Relaxed structures: Ti2Al5

One point defect at a time was put into Ti2Al5: Al vacancy (site 3 of 3); Al-on-Ti antisite; O interstitial. The perfect cell has 28 atoms. Its lattice was held, and the atoms relaxed.

A neutral Al vacancy (site 3 of 3) in Ti2Al5 (R-3m), 28-atom cell, relaxed in PBEsol (Quantum ESPRESSO):
{"group": "R-3m", "cell": {"a": 5.757, "c": 48.048}, "sites": [["Al", "6c", 0, 0, 0.2853], ["Al", "6c", 0, 0, 0.4282], ["Al", "9e", 0, 0.5, 0], ["Al", "18h", 0.0027, 0.5014, 0.5707], ["Al", "18h", 0.01, 0.505, 0.7133], ["Ti", "6c", 0, 0, 0.1434], ["Ti", "18h", 0.0009, 0.5005, 0.1435]]}

A neutral Al-on-Ti antisite in Ti2Al5 (R-3m), 28-atom cell, relaxed in PBEsol (Quantum ESPRESSO):
{"group": "R3m", "cell": {"a": 5.757, "c": 48.048}, "sites": [["Al", "3a", 0, 0, 0.1425], ["Al", "3a", 0, 0, 0.2856], ["Al", "3a", 0, 0, 0.4295], ["Al", "3a", 0, 0, 0.5699], ["Al", "3a", 0, 0, 0.7142], ["Al", "3a", 0, 0, 0], ["Al", "9b", 0.0004, 0.5002, 0.7147], ["Al", "9b", 0.0007, 0.5004, 0.0001], ["Al", "9b", 0.0008, 0.5004, 0.2855], ["Al", "9b", 0.0034, 0.5017, 0.4292], ["Al", "9b", 0.1684, 0.3368, 0.9042], ["Ti", "3a", 0, 0, 0.8578], ["Ti", "9b", 0.0071, 0.5035, 0.8559], ["Ti", "9b", 0.1701, 0.3402, 0.4772]]}

A neutral O interstitial in Ti2Al5 (R-3m), 28-atom cell, relaxed in PBEsol (Quantum ESPRESSO):
{"group": "R-3m", "cell": {"a": 5.757, "c": 48.048}, "sites": [["Al", "3a", 0, 0, 0], ["Al", "6c", 0, 0, 0.2858], ["Al", "6c", 0, 0, 0.4287], ["Al", "9e", 0, 0.5, 0], ["Al", "18h", 0.0002, 0.5001, 0.7141], ["Al", "18h", 0.0003, 0.5001, 0.5713], ["O", "3b", 0, 0, 0.5], ["Ti", "6c", 0, 0, 0.142], ["Ti", "18h", 0.0046, 0.5023, 0.8575]]}
